Relaxed structures: HfZrW2Cr2

A uniaxial stress strained HfZrW2Cr2 along [010]. Positive strain is tensile. Indices refer to the conventional cell of the ordered crystal (Imm2). On the cubic axes of the simpler crystal in which Cr and W aren't told apart, [010] is of the type <110>. The atoms and the rest of the lattice relaxed, so that the only stress is the imposed one.

HfZrW2Cr2 (Imm2), -0.8% uniaxial strain along [010], relaxed in PBEsol (VASP):
{"group": "Imm2", "cell": {"a": 5.118, "b": 5.227, "c": 7.271}, "sites": [["Cr", "4c", 0.2499, 0.5, 0], ["Hf", "2b", 0, 0.5, 0.3732], ["W", "4d", 0, 0.2499, 0.7499], ["Zr", "2a", 0, 0, 0.127]]}

HfZrW2Cr2 (Imm2), +0.8% uniaxial strain along [010], relaxed in PBEsol (VASP):
{"group": "Imm2", "cell": {"a": 5.097, "b": 5.311, "c": 7.223}, "sites": [["Cr", "4c", 0.2498, 0.5, 0.0001], ["Hf", "2b", 0, 0.5, 0.3726], ["W", "4d", 0, 0.2499, 0.7499], ["Zr", "2a", 0, 0, 0.1276]]}

HfZrW2Cr2 (Imm2), +1.6% uniaxial strain along [010], relaxed in PBEsol (VASP):
{"group": "Imm2", "cell": {"a": 5.087, "b": 5.353, "c": 7.199}, "sites": [["Cr", "4c", 0.2498, 0.5, 0.0001], ["Hf", "2b", 0, 0.5, 0.3723], ["W", "4d", 0, 0.2499, 0.7498], ["Zr", "2a", 0, 0, 0.1278]]}

HfZrW2Cr2 (Imm2), +1.6% uniaxial strain along [010], other dimensions held, relaxed in PBEsol (VASP):
{"group": "Imm2", "cell": {"a": 5.107, "b": 5.353, "c": 7.247}, "sites": [["Cr", "4c", 0.2498, 0.5, 0.0001], ["Hf", "2b", 0, 0.5, 0.3725], ["W", "4d", 0, 0.2499, 0.7499], ["Zr", "2a", 0, 0, 0.1276]]}
